Relaxed structures: ScHO2

Sheets with different numbers of (010) layers were taken from layered ScHO2, stacked as in the bulk. Indices refer to the conventional cell of the ordered crystal (Cmc21). Each sheet stands free in vacuum, and its atoms and in-plane lattice relaxed.

ScHO2 (Cmc21), relaxed in rev-vdW-DF2 (VASP):
{"group": "Cmc2_1", "cell": {"a": 3.254, "b": 12.884, "c": 4.039}, "sites": [["H", "4a", 0, 0.015, 0.936], ["O", "4a", 0, 0.0687, 0.754], ["O", "4a", 0, 0.2855, 0.7502], ["Sc", "4a", 0, 0.3245, 0.2492]]}

A sheet of ScHO2 (Cmc21), 1 layer, relaxed in rev-vdW-DF2 (VASP):
8
Lattice="4.0053 0 0 0 3.2704 0 0 0 19.0557" pbc="T T F"
H 1.595 0 6.366
O 1.079 0 7.189
Sc 1.044 1.635 8.558
O 3.049 1.635 9.112
O 1.047 0 9.944
Sc 3.046 0 10.498
O 3.081 1.635 11.867
H 3.598 1.635 12.689

A sheet of ScHO2 (Cmc21), 2 layers, relaxed in rev-vdW-DF2 (VASP):
16
Lattice="4.0193 0 0 0 3.2606 0 0 0 25.4977" pbc="T T F"
H 1.62 0 6.371
O 1.057 0 7.163
Sc 1.019 1.63 8.531
O 3.033 1.63 9.062
O 1.022 0 9.936
Sc 3.029 0 10.465
O 3.048 1.63 11.847
H 3.772 1.63 12.548
H 1.763 1.63 12.95
O 1.038 1.63 13.65
Sc 1.019 0 15.032
O 3.031 0 15.562
O 1.024 1.63 16.435
Sc 3.028 1.63 16.966
O 3.067 0 18.334
H 3.629 0 19.126

A sheet of ScHO2 (Cmc21), 3 layers, relaxed in rev-vdW-DF2 (VASP):
24
Lattice="4.0251 0 0 0 3.2579 0 0 0 31.9397" pbc="T T F"
H 1.623 0 6.365
O 1.054 0 7.154
Sc 1.013 1.629 8.522
O 3.031 1.629 9.05
O 1.016 0 9.927
Sc 3.026 0 10.453
O 3.046 1.629 11.835
H 3.773 1.629 12.534
H 1.763 1.629 12.931
O 1.034 1.629 13.628
Sc 1.016 0 15.005
O 3.032 0 15.517
O 1.019 1.629 16.422
Sc 3.028 1.629 16.934
O 3.046 0 18.312
H 3.775 0 19.009
H 1.76 0 19.406
O 1.033 0 20.105
Sc 1.013 1.629 21.487
O 3.029 1.629 22.013
O 1.018 0 22.89
Sc 3.026 0 23.417
O 3.066 1.629 24.786
H 3.635 1.629 25.574
